GeIn3SbS7 (P3m1)

GeIn3SbS7 was built from GeBi3SbTe7 (P3m1; itself made from GeBi4Te7 by substitution) by replacing Te by S, then replacing Bi by In.

Structure relaxed by rVV10 in our DFT code. Also run on that structure: the hybrid HSE06 (our DFT code) and r2SCAN+rVV10 (VASP).

Computing times, on virtual CPUs of a shared Intel Xeon (Granite Rapids) server
Method | k-points | One run
rVV10 (our DFT code) | 9×9×2 | 2.3 min on 1 CPU
r2SCAN+rVV10 (VASP) | 9×9×2 | not given
HSE06 (our DFT code) | 5×5×1 | 2.7 min on 2 CPUs
One run is the wall time to compute the 12-atom cell from scratch, at fixed geometry with those k-points, plus any analysis of its bands, orbitals and charges, which differs between methods.

The HSE06 k-mesh misses a band edge, which was reached by a step of 0.25 eV along the rVV10 bands. The formation energy's elemental references include the S8 molecule. In rVV10, the valence edge lies off the points of symmetry and was only roughly located, which at times puts the hole mass 10% or more off. The geometry comes from the rVV10 functional, which tends to make lattice constants too large, by up to about 3%.

The crystal is trigonal, P3m1 (No. 156), with a = 3.905 Å, c = 21.135 Å. Its sites are Ge 1a (0, 0, 0.0011); Sb 1b (1/3, 2/3, 0.5832); S 1c (2/3, 1/3, 0.9265), 1a (0, 0, 0.4945), 1a (0, 0, 0.7830), 1a (0, 0, 0.2186), 1b (1/3, 2/3, 0.0745), 1b (1/3, 2/3, 0.3528), 1c (2/3, 1/3, 0.6520); In 1b (1/3, 2/3, 0.8415), 1c (2/3, 1/3, 0.4113), 1c (2/3, 1/3, 0.1610).

Property | Method and value
Band gap (eV) | rVV10 gives 0.54, HSE06 gives 1.10, r2SCAN+rVV10 gives 0.70
Formation energy (eV/atom) | rVV10 gives −0.548
Volume per atom (Å³) | rVV10 gives 23.26
Harmonic-mean electron mass (m_e) | rVV10 gives 0.397
Harmonic-mean hole mass (m_e) | rVV10 gives 0.76

In rVV10 the gap is indirect; the valence edge is mainly S p; the conduction edge is mainly In s, Ge p and S p.